Relaxed structures: K2HgTiTe4

Biaxial strain was applied to K2HgTiTe4 in the (001) plane. Positive strain is tensile. The atoms and the rest of the lattice relaxed, so that the only stress is the imposed one.

K2HgTiTe4 (I-42m), relaxed in PBE (VASP):
{"group": "I-42m", "cell": {"a": 8.858, "c": 7.065}, "sites": [["Hg", "2a", 0, 0, 0], ["K", "4c", 0, 0.5, 0], ["Te", "8i", 0.1712, 0.1712, 0.2769], ["Ti", "2b", 0, 0, 0.5]]}

K2HgTiTe4 (I-42m), -1.5% biaxial strain in the (001) plane, relaxed in PBE (VASP):
{"group": "I-42m", "cell": {"a": 8.725, "c": 7.12}, "sites": [["Hg", "2a", 0, 0, 0], ["K", "4c", 0, 0.5, 0], ["Te", "8i", 0.1728, 0.1728, 0.2764], ["Ti", "2b", 0, 0, 0.5]]}

K2HgTiTe4 (I-42m), -3% biaxial strain in the (001) plane, relaxed in PBE (VASP):
{"group": "I-42m", "cell": {"a": 8.592, "c": 7.181}, "sites": [["Hg", "2a", 0, 0, 0], ["K", "4c", 0, 0.5, 0], ["Te", "8i", 0.1743, 0.1743, 0.2758], ["Ti", "2b", 0, 0, 0.5]]}

K2HgTiTe4 (I-42m), -4.5% biaxial strain in the (001) plane, relaxed in PBE (VASP):
{"group": "I-42m", "cell": {"a": 8.459, "c": 7.249}, "sites": [["Hg", "2a", 0, 0, 0], ["K", "4c", 0, 0.5, 0], ["Te", "8i", 0.1758, 0.1758, 0.2752], ["Ti", "2b", 0, 0, 0.5]]}

K2HgTiTe4 (I-42m), -4.5% biaxial strain in the (001) plane, other dimensions held, relaxed in PBE (VASP):
{"group": "I-42m", "cell": {"a": 8.459, "c": 7.065}, "sites": [["Hg", "2a", 0, 0, 0], ["K", "4c", 0, 0.5, 0], ["Te", "8i", 0.1775, 0.1775, 0.2751], ["Ti", "2b", 0, 0, 0.5]]}
